Tetragonal Nb2Pt3Co3 from first principles

Nb2Pt3Co3 was derived from Nb2Ru3Co3 (P-4m2; itself made from NbRu3 by substitution) by replacing Ru by Pt.

PBEsol: plane-wave DFT (VASP), gave the structure
MACE-MPA-0: machine-learned potential, relaxed for itself
r2SCAN: meta-GGA DFT (VASP), at the PBEsol geometry

Computing times, on virtual CPUs of a shared server
Method | k-points | One run
PBEsol (VASP) | 10×10×5 | 3.8 min on 2 CPUs
r2SCAN (VASP) | 10×10×5 | 6.3 min on 8 CPUs
MACE-MPA-0 | n/a | under 1 s on 1 CPU
One run is the wall time to compute the 8-atom cell from scratch, at fixed geometry with those k-points, plus any analysis of its bands, orbitals and charges, which differs between methods.

The density of states is a broadened average over interpolated bands, and can be 20% or more from the value at the Fermi level itself. Bulk Nb2Pt3Co3 was computed with parallel spins. At its relaxed geometry under PBEsol, one antiparallel start ends within 15 meV per magnetic atom, so the true order is left open.

data_Nb2Pt3Co3
_symmetry_space_group_name_H-M 'P-4m2'
_symmetry_Int_Tables_number 115
_cell_length_a 3.778
_cell_length_b 3.778
_cell_length_c 7.599
_cell_angle_alpha 90
_cell_angle_beta 90
_cell_angle_gamma 90
loop_
_atom_site_label
_atom_site_fract_x
_atom_site_fract_y
_atom_site_fract_z
Co1 0.5 0 0.253
Co2 0.5 0.5 0.5
Nb1 0 0 0
Nb2 0 0 0.5
Pt1 0.5 0.5 0
Pt2 0 0.5 0.2586

Formation energy (eV/atom): PBEsol gives −0.433, MACE-MPA-0 gives −0.378
Spin moment per atom (μB): PBEsol gives 0.10, r2SCAN gives 0.17
Volume per atom (Å³): PBEsol gives 13.56, MACE-MPA-0 gives 14.21
Bulk modulus (GPa): MACE-MPA-0 gives 257
Density of states at E_F (states/eV per atom): PBEsol gives 0.56, r2SCAN gives 0.51

It has no band gap in PBEsol, and the states at the Fermi level are mainly Co d.

At 0 K, MACE-MPA-0 finds no imaginary vibration in a supercell of 32 atoms.